Relaxed structures: Hf3Zr2C2N3

In Hf3Zr2C2N3, one Hf atom in 9 (next to 3 C and 3 N) was replaced by Ti or Bi. All runs used one cell of 30 atoms, in which the atoms and the lattice relaxed.

Hf3Zr2C2N3 (C2/m), relaxed in HSE06:
{"group": "C2/m", "cell": {"a": 5.627, "b": 3.245, "c": 13.359, "beta": 98.07}, "sites": [["C", "4i", 0.2011, 0, 0.6035], ["Hf", "2d", 0, 0.5, 0.5], ["Hf", "4i", 0.1005, 0, 0.301], ["N", "2a", 0, 0, 0], ["N", "4i", 0.1004, 0.5, 0.8012], ["Zr", "4i", 0.1989, 0.5, 0.0968]]}

Hf3Zr2C2N3 (C2/m), relaxed in HSE03:
{"group": "C2/m", "cell": {"a": 5.629, "b": 3.246, "c": 13.363, "beta": 98.07}, "sites": [["C", "4i", 0.2011, 0, 0.6034], ["Hf", "2d", 0, 0.5, 0.5], ["Hf", "4i", 0.1005, 0, 0.3009], ["N", "2a", 0, 0, 0], ["N", "4i", 0.1004, 0.5, 0.8012], ["Zr", "4i", 0.1989, 0.5, 0.0969]]}

Ti substituting for Hf (next to 3 C and 3 N) in Hf3Zr2C2N3 (C2/m), 1 in 9, relaxed in r2SCAN:
30
Lattice="4.8645 2.8085 0.0001 -0.0027 -5.6123 0 -1.6217 -0.9363 -13.2187" pbc="T T T"
Zr 1.62 -2.797 -11.939
Zr 0.007 -0.004 -11.939
Zr 3.235 -0.002 -11.939
N 1.618 -4.675 -10.576
N -0.001 -1.871 -10.575
N 3.242 -1.87 -10.576
Hf -0.002 -3.742 -9.224
Hf 1.62 -0.935 -9.218
Hf 3.243 1.872 -9.224
C 1.619 -2.805 -7.959
C 0 0 -7.959
C 3.242 0.001 -7.959
Hf 1.618 -4.676 -6.585
Hf -0.001 -1.871 -6.585
Hf 3.241 -1.87 -6.585
C -0.035 -3.722 -5.218
C 1.653 -0.916 -5.217
C 3.243 1.834 -5.218
Ti 3.242 0.002 -4.064
Hf 1.62 -2.805 -3.963
Hf 0.001 0.001 -3.963
N -0.008 -1.875 -2.656
N 3.241 -1.86 -2.656
N 1.629 0.931 -2.656
Zr -0.023 -3.73 -1.315
Zr 1.642 -0.922 -1.314
Zr 3.243 1.848 -1.315
N -0.003 -5.612 -0.019
N 1.62 -2.806 -0.019
N 3.242 0.002 -0.013

Ti substituting for Hf (next to 3 C and 3 N) in Hf3Zr2C2N3 (C2/m), 1 in 9, relaxed in PBEsol:
30
Lattice="4.8308 2.7891 -0.0014 -0.0016 -5.5753 0.0007 -1.6075 -0.9281 -13.1193" pbc="T T T"
Zr 1.612 -2.782 -11.847
Zr 0.006 -0.001 -11.847
Zr 3.22 0.001 -11.847
N 1.61 -4.643 -10.499
N 0.002 -1.857 -10.498
N 3.222 -1.857 -10.499
Hf -0.001 -3.716 -9.164
Hf 1.611 -0.928 -9.162
Hf 3.222 1.859 -9.165
C 1.611 -2.786 -7.893
C 0.002 0.001 -7.893
C 3.222 0.002 -7.893
Hf 1.609 -4.644 -6.535
Hf 0.001 -1.857 -6.535
Hf 3.221 -1.858 -6.536
C -0.033 -3.696 -5.18
C 1.644 -0.909 -5.18
C 3.222 1.821 -5.181
Ti 3.222 0.002 -4.01
Hf 1.611 -2.786 -3.926
Hf 0.002 0.001 -3.926
N -0.014 -1.866 -2.641
N 3.22 -1.841 -2.641
N 1.625 0.922 -2.641
Zr -0.017 -3.708 -1.309
Zr 1.625 -0.92 -1.309
Zr 3.22 1.841 -1.31
N 1.609 -2.788 -0.019
N 0 0 -0.019
N 3.22 0.001 -0.016

Ti substituting for Hf (next to 3 C and 3 N) in Hf3Zr2C2N3 (C2/m), 1 in 9, relaxed in HSE06:
30
Lattice="4.8539 2.8024 0.001 -0.0039 -5.598 -0.0005 -1.6199 -0.9353 -13.1809" pbc="T T T"
Zr 1.613 -2.784 -11.914
Zr 0.011 -0.009 -11.914
Zr 3.221 -0.006 -11.914
N 1.612 -4.664 -10.559
N -0.002 -1.866 -10.558
N 3.232 -1.866 -10.558
Hf -0.005 -3.732 -9.207
Hf 1.616 -0.932 -9.196
Hf 3.235 1.867 -9.206
C 1.614 -2.798 -7.938
C -0.001 -0.001 -7.938
C 3.233 0.001 -7.939
Hf 1.611 -4.663 -6.568
Hf -0.001 -1.866 -6.567
Hf 3.233 -1.867 -6.567
C -0.045 -3.708 -5.193
C 1.656 -0.909 -5.191
C 3.235 1.82 -5.192
Ti 3.233 0.001 -4.058
Hf 1.615 -2.798 -3.94
Hf 0 0 -3.94
N -0.014 -1.874 -2.64
N 3.233 -1.848 -2.64
N 1.631 0.926 -2.64
Zr -0.031 -3.716 -1.303
Zr 1.645 -0.916 -1.302
Zr 3.236 1.836 -1.302
N 1.616 -2.798 -0.019
N 0 0.001 -0.019
N 3.235 0.002 -0.012

Ti substituting for Hf (next to 3 C and 3 N) in Hf3Zr2C2N3 (C2/m), 1 in 9, relaxed in HSE03:
30
Lattice="4.8554 2.8033 0.0007 -0.0035 -5.6005 -0.0003 -1.6199 -0.9352 -13.1861" pbc="T T T"
Zr 1.615 -2.789 -11.916
Zr 0.008 -0.006 -11.916
Zr 3.226 -0.004 -11.916
N 1.613 -4.666 -10.563
N -0.001 -1.867 -10.562
N 3.234 -1.866 -10.562
Hf -0.004 -3.734 -9.211
Hf 1.617 -0.933 -9.202
Hf 3.236 1.867 -9.21
C 1.615 -2.799 -7.94
C -0.001 -0.001 -7.94
C 3.235 0.001 -7.941
Hf 1.612 -4.665 -6.57
Hf -0.001 -1.867 -6.57
Hf 3.234 -1.867 -6.57
C -0.044 -3.71 -5.196
C 1.656 -0.91 -5.195
C 3.237 1.821 -5.196
Ti 3.235 0.001 -4.055
Hf 1.616 -2.799 -3.942
Hf 0 0 -3.942
N -0.014 -1.874 -2.641
N 3.234 -1.849 -2.641
N 1.632 0.926 -2.641
Zr -0.027 -3.72 -1.306
Zr 1.642 -0.918 -1.305
Zr 3.237 1.841 -1.305
N 1.617 -2.8 -0.019
N 0 0.001 -0.019
N 3.236 0.002 -0.012

Bi substituting for Hf (next to 3 C and 3 N) in Hf3Zr2C2N3 (C2/m), 1 in 9, relaxed in r2SCAN:
30
Lattice="4.9222 2.8418 0.0007 0.0011 -5.6856 -0.0004 -1.6422 -0.9481 -13.3815" pbc="T T T"
N -0.002 -3.789 -13.36
N 3.282 1.891 -13.359
N 1.64 -0.949 -13.338
Zr 1.64 -2.835 -12.058
Zr 0.006 -0.005 -12.058
Zr 3.274 -0.005 -12.057
N 0.001 -1.895 -10.705
N 3.279 -1.894 -10.704
N 1.641 0.944 -10.704
Hf 0.003 -3.793 -9.377
Hf 3.281 -3.788 -9.377
Hf 1.635 -0.951 -9.368
C 1.64 -2.844 -8.101
C -0.001 -0.001 -8.101
C 3.281 -0.001 -8.083
Hf 1.638 -4.737 -6.76
Hf 0.002 -1.895 -6.76
Hf 3.281 -1.899 -6.76
C 0.081 -3.838 -5.372
C 3.282 -3.698 -5.372
C 1.559 -0.996 -5.372
Bi 3.281 -0.001 -4.141
Hf 1.641 -2.843 -4.023
Hf 0 0 -4.023
N 1.497 -4.655 -2.569
N 3.281 -2.063 -2.568
N 0.144 -1.812 -2.567
Zr -0.015 -3.782 -1.25
Zr 1.658 -0.938 -1.252
Zr 3.281 1.877 -1.25

Bi substituting for Hf (next to 3 C and 3 N) in Hf3Zr2C2N3 (C2/m), 1 in 9, relaxed in PBEsol:
30
Lattice="4.8882 2.8222 0.0011 0.0014 -5.6468 -0.0005 -1.6316 -0.942 -13.2866" pbc="T T T"
N -0.002 -3.763 -13.264
N 3.258 1.878 -13.263
N 1.628 -0.943 -13.238
Zr 1.629 -2.819 -11.969
Zr 0.003 -0.004 -11.969
Zr 3.253 -0.004 -11.967
N 0 -1.882 -10.633
N 3.257 -1.882 -10.632
N 1.629 0.938 -10.632
Hf 0.003 -3.768 -9.317
Hf 3.258 -3.762 -9.317
Hf 1.623 -0.946 -9.31
C 1.629 -2.825 -8.042
C -0.002 -0.001 -8.042
C 3.258 -0.001 -8.025
Hf 1.629 -4.706 -6.712
Hf 0 -1.883 -6.712
Hf 3.258 -1.885 -6.711
C 0.081 -3.812 -5.341
C 3.259 -3.673 -5.34
C 1.548 -0.989 -5.341
Bi 3.258 -0.001 -4.097
Hf 1.63 -2.824 -3.989
Hf -0.001 0 -3.989
N 1.501 -4.632 -2.548
N 3.259 -2.032 -2.547
N 0.128 -1.808 -2.546
Zr -0.017 -3.754 -1.242
Zr 1.649 -0.93 -1.243
Zr 3.259 1.861 -1.24

Bi substituting for Hf (next to 3 C and 3 N) in Hf3Zr2C2N3 (C2/m), 1 in 9, relaxed in HSE06:
30
Lattice="4.9091 2.8343 0.0007 0.0012 -5.6707 -0.0003 -1.6378 -0.9456 -13.3467" pbc="T T T"
N -0.002 -3.778 -13.325
N 1.636 -0.946 -13.308
N 3.273 1.886 -13.324
Zr 1.636 -2.816 -12.036
Zr 0.016 -0.01 -12.036
Zr 3.256 -0.011 -12.034
N 0.002 -1.889 -10.69
N 3.27 -1.888 -10.689
N 1.637 0.94 -10.689
Hf 0.003 -3.783 -9.362
Hf 3.273 -3.778 -9.362
Hf 1.632 -0.948 -9.345
C 1.636 -2.836 -8.083
C -0.001 -0.001 -8.083
C 3.272 -0.001 -8.065
Hf 1.634 -4.725 -6.74
Hf 0.001 -1.89 -6.74
Hf 3.273 -1.894 -6.739
C 0.075 -3.824 -5.352
C 3.273 -3.695 -5.351
C 1.56 -0.99 -5.351
Bi 3.273 -0.001 -4.132
Hf 1.637 -2.836 -3.999
Hf 0 0 -3.999
N 1.496 -4.645 -2.55
N 3.273 -2.054 -2.55
N 0.141 -1.809 -2.549
Zr -0.023 -3.767 -1.244
Zr 1.662 -0.931 -1.246
Zr 3.272 1.862 -1.243

Bi substituting for Hf (next to 3 C and 3 N) in Hf3Zr2C2N3 (C2/m), 1 in 9, relaxed in HSE03:
30
Lattice="4.9115 2.8357 0.0007 0.0012 -5.6734 -0.0004 -1.6386 -0.9461 -13.3515" pbc="T T T"
N -0.002 -3.78 -13.33
N 1.636 -0.947 -13.311
N 3.275 1.887 -13.329
Zr 1.637 -2.823 -12.038
Zr 0.012 -0.008 -12.038
Zr 3.261 -0.009 -12.036
N 0.002 -1.89 -10.694
N 3.272 -1.89 -10.693
N 1.637 0.941 -10.693
Hf 0.003 -3.785 -9.365
Hf 3.274 -3.78 -9.364
Hf 1.632 -0.949 -9.351
C 1.637 -2.837 -8.086
C -0.001 -0.001 -8.086
C 3.274 -0.001 -8.068
Hf 1.635 -4.727 -6.743
Hf 0.001 -1.891 -6.742
Hf 3.275 -1.895 -6.742
C 0.076 -3.826 -5.354
C 3.275 -3.696 -5.354
C 1.561 -0.99 -5.354
Bi 3.274 -0.001 -4.132
Hf 1.638 -2.837 -4.001
Hf 0 0 -4.001
N 1.497 -4.647 -2.551
N 3.274 -2.055 -2.551
N 0.14 -1.81 -2.55
Zr -0.02 -3.77 -1.245
Zr 1.66 -0.933 -1.247
Zr 3.274 1.866 -1.244
